Relaxed structures: Sn2S2SeTe

The amount of Ga in strained Sn2S2SeTe was varied, by putting it in place of one Sn atom (next to 3 S and 3 Te) in cells of 24 and 12 atoms. In each cell the atoms and the lattice normal to the strained plane relaxed.

Ga substituting for Sn (next to 3 S and 3 Te) in Sn2S2SeTe (P3m1), under +1% of biaxial strain in the (0001) plane (on the ordered crystal's own axes), 12.5% Ga, relaxed in PBE+D3(BJ) (GPAW):
24
Lattice="-3.8374 6.6466 -0.0001 7.6749 0 0.0766 -0.1201 -0.0691 -12.1788" pbc="T T T"
S 3.706 -0.068 -12.055
S 1.795 3.241 -12.055
S 5.56 3.209 -12.011
S 3.693 6.562 -12.001
S -0.193 2.118 -9.446
S -2.102 5.423 -9.446
S 1.872 5.514 -9.243
S 3.575 2.066 -8.966
Ga 1.606 0.929 -8.473
Sn -0.18 4.329 -8.05
Sn 5.702 0.996 -7.699
Sn 3.712 4.443 -7.699
Te 0.487 0.283 -6.17
Te 5.626 3.25 -5.906
Te 1.655 3.757 -5.716
Te 0.242 6.204 -5.716
Se 1.943 1.12 -2.909
Se 5.799 1.099 -2.893
Se -0.042 4.405 -2.853
Se 3.853 4.47 -2.893
Sn -0.012 2.195 -1.293
Sn 3.835 2.213 -1.325
Sn -1.941 5.536 -1.293
Sn 1.905 5.529 -1.291

Ga substituting for Sn (next to 3 S and 3 Te) in Sn2S2SeTe (P3m1), under +1% of biaxial strain in the (0001) plane (on the ordered crystal's own axes), 25% Ga, relaxed in PBE+D3(BJ) (GPAW):
12
Lattice="-1.9187 3.3233 0 3.8374 0 -0.0001 0.0005 0.0003 -24.2867" pbc="T T T"
S 1.264 0.744 -24.043
S -0.656 1.85 -21.372
Sn 1.263 0.743 -19.948
Te 1.263 2.958 -18.025
Se 1.265 0.744 -15.173
Sn -0.654 1.852 -13.575
S 1.265 2.96 -12.151
S -0.651 1.854 -9.306
Ga 1.268 0.746 -8.333
Te 1.268 0.746 -5.752
Se -0.655 1.851 -2.783
Sn 1.264 2.959 -1.18
